Crystal record: TiPt2S6 (P-31m)

This crystal was modelled from TiSn2S6 (P-31m; itself made from SnS2 by substitution) by replacing Sn by Pt.

Method
We optimised the atoms and lattice with plane-wave r2SCAN+rVV10 in VASP, keeping the symmetry. We then ran the hybrid HSE06 (VASP) and LDA (GPAW) on the result. For comparison we relaxed it with rev-vdW-DF2 (VASP).

Computing times, on virtual CPUs of a shared Intel Xeon server
Method | k-points | One run
r2SCAN+rVV10 (VASP) | 6×6×5 | not given
rev-vdW-DF2 (VASP) | 6×6×5 | not given
LDA (GPAW) | 6×6×5 | 2.9 min on 2 CPUs
r2SCAN (GPAW) | 6×6×5 | 4.8 min on 6 CPUs
HSE06 (VASP) | 3×3×3 | not given
One run is the wall time to compute the 9-atom cell from scratch, at fixed geometry with those k-points, plus any analysis of its bands, orbitals and charges, which differs between methods.

A machine-learned potential finds that this structure, once disturbed, distorts and gains at least 15 meV per atom. Spin-orbit coupling is left out of the properties listed below, though the crystal holds Pt. The formation energy's elemental references include the S8 molecule.

Structure
The crystal is trigonal (P-31m). Its primitive cell in POSCAR format:
TiPt2S6
1.0
6.0104 0 0
-3.0052 5.2052 0
0 0 5.6573
S Ti Pt
6 1 2
Direct
0.3393 0 0.2366
0.6607 0 0.7634
0 0.3393 0.2366
0.3393 0.3393 0.7634
0.6607 0.6607 0.2366
0 0.6607 0.7634
0 0 0
0.3333 0.6667 0
0.6667 0.3333 0

Ti has 6 S at 2.44 Å; Pt has 6 S at 2.40 Å.

Properties
Property | r2SCAN+rVV10 | HSE06 | rev-vdW-DF2 | LDA
Band gap (eV) | 0.92 | 1.66 | 0.60 | 0.59
Formation energy (eV/atom) | −0.799 | n/a | −0.732 | n/a
Volume per atom (Å³) | 19.67 | n/a | 19.35 | n/a
Harmonic-mean electron mass (m_e) | 1.305 | n/a | 1.330 | n/a
Harmonic-mean hole mass (m_e) | 0.56 | n/a | 0.50 | n/a

In r2SCAN+rVV10 the gap is indirect; the valence edge is mainly S p; the conduction edge is mainly Ti d, Pt d and S p.